Trigonal NaSrScF6 from first principles

NaSrScF6 was derived from NaSrGaF6 (P312) by replacing Ga by Sc.

How was it computed?
The geometry is from HSE06 (our DFT code, 420 eV cutoff) under symmetry constraints. Single-point runs followed with RPA@r2SCAN (VASP). Values from r2SCAN (our DFT code) follow a separate relaxation.

Computing times, on virtual CPUs of a shared AMD EPYC server
Method | k-points | One run
HSE06 (our DFT code) | 5×5×5 | 72 s on 2 CPUs
r2SCAN (our DFT code) | 5×5×5 | 32 s on 1 CPU
SCAN (GPAW) | 5×5×5 | not given
MS-PBEl (VASP) | 5×5×5 | not given
DD-r2SCANH (VASP) | 3×3×3 | not given
RPA@r2SCAN (VASP) | n/a | not given
HSE06+BSE (VASP) | 4×4×4 | not given
One run is the wall time to compute the 9-atom cell from scratch, at fixed geometry with those k-points, plus any analysis of its bands, orbitals and charges, which differs between methods. One run of DD-r2SCANH (VASP) leaves out the run for its permittivity. The time of a method with +BSE in its name includes its semilocal bands and screening, but not the run whose gap it borrows. The RPA's time for a cell covers about twenty starts of its program, on the primitive cell and several k-meshes, which count as one run.

The RPA's numerical error is about 5 meV per atom in a crystal with a clear gap and 15 in one without, or at times three times that, so it doesn't resolve smaller differences.

What does the calculation predict?
Property | HSE06 | r2SCAN | RPA@r2SCAN
Band gap (eV) | 9.28 | 7.89 | n/a
Formation energy (eV/atom) | −3.866 | −3.968 | −3.910
Volume per atom (Å³) | 15.71 | 15.46 | n/a

The hybrid DD-r2SCANH in the program VASP disagrees on the band gap, giving 13.03 eV. Excitons were added by the Bethe-Salpeter equation (HSE06+BSE, in VASP), on PBEsol bands moved rigidly to the gap of HSE06. In tests, such excitons' binding energies lay up to 35% above those of published calculations. The ions are held still. In a polar crystal their screening weakens the real binding, at times severalfold if it is well under 1 eV. The equation's k-mesh and limited bands can put its refractive index 5% off, or 10% near the absorption edge. HSE06's gap is often 1 to 3 eV too narrow in a wide-gap crystal, and about 1 eV in a thin film, which puts the excitons too low by as much, and an index up to 15% too high. In HSE06+BSE, the lowest direct exciton's binding energy is 3.48 eV, the lowest bright exciton's energy is 6.24 eV and the mean refractive index at 589 nm is 1.52. The binding energy counts from the smallest direct gap, and that exciton is dark or weak.

What is known of its stability?
At 0 K, HSE06 finds no imaginary vibration at the zone centre.

Where are the atoms?
data_NaSrScF6
_symmetry_space_group_name_H-M 'P312'
_symmetry_Int_Tables_number 149
_cell_length_a 5.64
_cell_length_b 5.64
_cell_length_c 5.132
_cell_angle_alpha 90
_cell_angle_beta 90
_cell_angle_gamma 120
loop_
_atom_site_label
_atom_site_fract_x
_atom_site_fract_y
_atom_site_fract_z
F1 0.6663 0.0353 0.2192
Na1 0 0 0
Sc1 0.6667 0.3333 0
Sr1 0.3333 0.6667 0.5

Na has 6 F at 2.29 Å; Sr has 6 F at 2.45 Å; Sc has 6 F at 2.02 Å.